Relaxed structures: TiAl

The amount of As in TiAl was varied, by putting it in place of one Al atom in cells of 48, 32 and 16 atoms. In each cell the atoms and the lattice relaxed.

TiAl (P4/mmm), relaxed in WC (GPAW):
{"group": "P4/mmm", "cell": {"a": 2.797, "c": 4.045}, "sites": [["Al", "1d", 0.5, 0.5, 0.5], ["Ti", "1a", 0, 0, 0]]}

TiAl (P4/mmm), relaxed in HSE12 (our DFT code):
{"group": "P4/mmm", "cell": {"a": 2.804, "c": 4.07}, "sites": [["Al", "1d", 0.5, 0.5, 0.5], ["Ti", "1a", 0, 0, 0]]}

As substituting for Al in TiAl (P4/mmm), 4.17% As, relaxed in r2SCAN (our DFT code):
{"group": "Fmmm", "cell": {"a": 11.242, "b": 16.201, "c": 16.873}, "sites": [["Al", "4b", 0, 0, 0.5], ["Al", "8e", 0.25, 0.25, 0], ["Al", "8g", 0.244, 0, 0.5], ["Al", "8h", 0, 0.25, 0.5], ["Al", "8i", 0, 0, 0.1711], ["Al", "8i", 0, 0, 0.3342], ["Al", "16j", 0.25, 0.25, 0.1661], ["Al", "16m", 0, 0.2498, 0.1661], ["Al", "16n", 0.2494, 0, 0.3328], ["As", "4a", 0, 0, 0], ["Ti", "32p", 0.1242, 0.1232, 0.0828], ["Ti", "32p", 0.125, 0.1254, 0.2496], ["Ti", "32p", 0.1257, 0.1252, 0.4168]]}

As substituting for Al in TiAl (P4/mmm), 4.17% As, relaxed in PBEsol (our DFT code):
{"group": "Fmmm", "cell": {"a": 11.181, "b": 16.082, "c": 16.785}, "sites": [["Al", "4b", 0, 0, 0.5], ["Al", "8e", 0.25, 0.25, 0], ["Al", "8g", 0.2446, 0, 0.5], ["Al", "8h", 0, 0.2499, 0.5], ["Al", "8i", 0, 0, 0.1708], ["Al", "8i", 0, 0, 0.334], ["Al", "16j", 0.25, 0.25, 0.166], ["Al", "16m", 0, 0.2499, 0.166], ["Al", "16n", 0.2495, 0, 0.3328], ["As", "4a", 0, 0, 0], ["Ti", "32p", 0.1241, 0.123, 0.0828], ["Ti", "32p", 0.125, 0.1256, 0.2496], ["Ti", "32p", 0.1257, 0.125, 0.4167]]}

As substituting for Al in TiAl (P4/mmm), 4.17% As, relaxed in HSE06 (our DFT code):
{"group": "Fmmm", "cell": {"a": 11.232, "b": 16.228, "c": 16.825}, "sites": [["Al", "4b", 0, 0, 0.5], ["Al", "8e", 0.25, 0.25, 0], ["Al", "8g", 0.2442, 0, 0.5], ["Al", "8h", 0, 0.25, 0], ["Al", "8i", 0, 0, 0.171], ["Al", "8i", 0, 0, 0.3345], ["Al", "16j", 0.25, 0.25, 0.1661], ["Al", "16m", 0, 0.2499, 0.1662], ["Al", "16n", 0.2493, 0, 0.3329], ["As", "4a", 0, 0, 0], ["Ti", "32p", 0.1241, 0.1232, 0.0826], ["Ti", "32p", 0.1249, 0.1254, 0.2497], ["Ti", "32p", 0.1258, 0.1252, 0.417]]}

As substituting for Al in TiAl (P4/mmm), 4.17% As, relaxed in HSE12 (our DFT code):
{"group": "Fmmm", "cell": {"a": 11.216, "b": 16.22, "c": 16.796}, "sites": [["Al", "4b", 0, 0, 0.5], ["Al", "8e", 0.25, 0.25, 0], ["Al", "8g", 0.2443, 0, 0.5], ["Al", "8h", 0, 0.25, 0.5], ["Al", "8i", 0, 0, 0.171], ["Al", "8i", 0, 0, 0.3346], ["Al", "16j", 0.25, 0.25, 0.166], ["Al", "16m", 0, 0.2499, 0.1662], ["Al", "16n", 0.2492, 0, 0.3329], ["As", "4a", 0, 0, 0], ["Ti", "32p", 0.1241, 0.1233, 0.0826], ["Ti", "32p", 0.1249, 0.1254, 0.2497], ["Ti", "32p", 0.1259, 0.1252, 0.4171]]}

As substituting for Al in TiAl (P4/mmm), 6.25% As, relaxed in r2SCAN (our DFT code):
{"group": "I4/mmm", "cell": {"a": 11.239, "c": 8.101}, "sites": [["Al", "2b", 0, 0, 0.5], ["Al", "4c", 0, 0.5, 0], ["Al", "8h", 0.2477, 0.2477, 0.5], ["Al", "8i", 0, 0.2571, 0], ["Al", "8j", 0, 0.2482, 0.5], ["As", "2a", 0, 0, 0], ["Ti", "16k", 0.1258, 0.3742, 0.25], ["Ti", "16m", 0.1241, 0.1241, 0.2432]]}

As substituting for Al in TiAl (P4/mmm), 6.25% As, relaxed in PBEsol (our DFT code):
{"group": "I4/mmm", "cell": {"a": 11.18, "c": 8.037}, "sites": [["Al", "2b", 0, 0, 0.5], ["Al", "4c", 0, 0.5, 0], ["Al", "8h", 0.2475, 0.2475, 0.5], ["Al", "8i", 0, 0.2569, 0], ["Al", "8j", 0, 0.2478, 0.5], ["As", "2a", 0, 0, 0], ["Ti", "16k", 0.1259, 0.3741, 0.25], ["Ti", "16m", 0.1239, 0.1239, 0.2417]]}

As substituting for Al in TiAl (P4/mmm), 6.25% As, relaxed in HSE06 (our DFT code):
{"group": "I4/mmm", "cell": {"a": 11.223, "c": 8.1}, "sites": [["Al", "2b", 0, 0, 0.5], ["Al", "4c", 0, 0.5, 0], ["Al", "8h", 0.2475, 0.2475, 0.5], ["Al", "8i", 0, 0.257, 0], ["Al", "8j", 0, 0.2482, 0.5], ["As", "2a", 0, 0, 0], ["Ti", "16k", 0.1258, 0.3742, 0.25], ["Ti", "16m", 0.1241, 0.1241, 0.2422]]}

As substituting for Al in TiAl (P4/mmm), 6.25% As, relaxed in HSE12 (our DFT code):
{"group": "I4/mmm", "cell": {"a": 11.206, "c": 8.096}, "sites": [["Al", "2b", 0, 0, 0.5], ["Al", "4c", 0, 0.5, 0], ["Al", "8h", 0.2475, 0.2475, 0.5], ["Al", "8i", 0, 0.2569, 0], ["Al", "8j", 0, 0.2483, 0.5], ["As", "2a", 0, 0, 0], ["Ti", "16k", 0.1258, 0.3742, 0.25], ["Ti", "16m", 0.1241, 0.1241, 0.242]]}

As substituting for Al in TiAl (P4/mmm), 12.5% As, relaxed in r2SCAN (our DFT code):
{"group": "I4/mmm", "cell": {"a": 7.963, "c": 8.028}, "sites": [["Al", "2a", 0, 0, 0], ["Al", "4c", 0, 0.5, 0], ["Al", "8h", 0.2386, 0.2386, 0], ["As", "2b", 0, 0, 0.5], ["Ti", "16n", 0, 0.2495, 0.2607]]}

As substituting for Al in TiAl (P4/mmm), 12.5% As, relaxed in PBEsol (our DFT code):
{"group": "I4/mmm", "cell": {"a": 7.922, "c": 7.961}, "sites": [["Al", "2a", 0, 0, 0], ["Al", "4c", 0, 0.5, 0], ["Al", "8h", 0.2386, 0.2386, 0], ["As", "2b", 0, 0, 0.5], ["Ti", "16n", 0, 0.2494, 0.2622]]}

As substituting for Al in TiAl (P4/mmm), 12.5% As, relaxed in WC (GPAW):
{"group": "I4/mmm", "cell": {"a": 7.929, "c": 7.974}, "sites": [["Al", "2a", 0, 0, 0], ["Al", "4c", 0, 0.5, 0], ["Al", "8h", 0.2386, 0.2386, 0], ["As", "2b", 0, 0, 0.5], ["Ti", "16n", 0, 0.2495, 0.2617]]}

As substituting for Al in TiAl (P4/mmm), 12.5% As, relaxed in SCAN (VASP):
{"group": "I4/mmm", "cell": {"a": 7.949, "c": 8.019}, "sites": [["Al", "2a", 0, 0, 0], ["Al", "4c", 0, 0.5, 0], ["Al", "8h", 0.2387, 0.2387, 0], ["As", "2b", 0, 0, 0.5], ["Ti", "16n", 0, 0.2496, 0.2609]]}

As substituting for Al in TiAl (P4/mmm), 12.5% As, relaxed in HSE06 (our DFT code):
{"group": "I4/mmm", "cell": {"a": 7.938, "c": 8.05}, "sites": [["Al", "2a", 0, 0, 0], ["Al", "4c", 0, 0.5, 0], ["Al", "8h", 0.2391, 0.2391, 0], ["As", "2b", 0, 0, 0.5], ["Ti", "16n", 0, 0.2498, 0.2606]]}

As substituting for Al in TiAl (P4/mmm), 12.5% As, relaxed in HSE12 (our DFT code):
{"group": "I4/mmm", "cell": {"a": 7.92, "c": 8.057}, "sites": [["Al", "2a", 0, 0, 0], ["Al", "4c", 0, 0.5, 0], ["Al", "8h", 0.2393, 0.2393, 0], ["As", "2b", 0, 0, 0.5], ["Ti", "16n", 0, 0.2499, 0.2603]]}
